Computed properties of Mg2Hg2SSeTe2 (P4mm)

This crystal was built from Cd4SSeTe2 (P4/mmm; itself made from CdS by substitution) by replacing Cd by Mg, then rearranging the Se and Te atoms into a pattern of space group P4mm, then making a 1 + 1 superlattice of Mg and Zn (100) planes, then replacing Zn by Hg.

How was it computed?
The geometry is from rev-vdW-DF2 (VASP, 500 eV cutoff) under symmetry constraints.

Computing times, on virtual CPUs of a shared server
Method | k-points | One run
rev-vdW-DF2 (VASP) | 9×9×3 | 2.5 min on 1 CPU
One run is the wall time to compute the 8-atom cell from scratch, at fixed geometry with those k-points, plus any analysis of its bands, orbitals and charges, which differs between methods.

A machine-learned potential finds that this structure, once disturbed, distorts and gains at least 20 meV per atom. The density of states is a broadened average over interpolated bands, and can be 20% or more from the value at the Fermi level itself. The formation energy's elemental references include the S8 molecule.

Where are the atoms?
The crystal is tetragonal (P4mm). Its primitive cell in POSCAR format:
Mg2Hg2SSeTe2
1.0
-4.1162 0 0
0 0 -4.1162
0 -11.5991 0
S Te Hg Mg Se
1 2 2 2 1
Direct
0 0 0.0115
0 0 0.4936
0.5 0.5 0.7574
0 0 0.7667
0 0 0.2394
0.5 0.5 0.0135
0.5 0.5 0.4751
0.5 0.5 0.2429

What does the calculation predict?
Property | rev-vdW-DF2
Formation energy (eV/atom) | −0.536
Volume per atom (Å³) | 24.57
Density of states at E_F (states/eV per atom) | 0.26

It has no band gap in rev-vdW-DF2, and the states at the Fermi level are mainly Te p and Se p.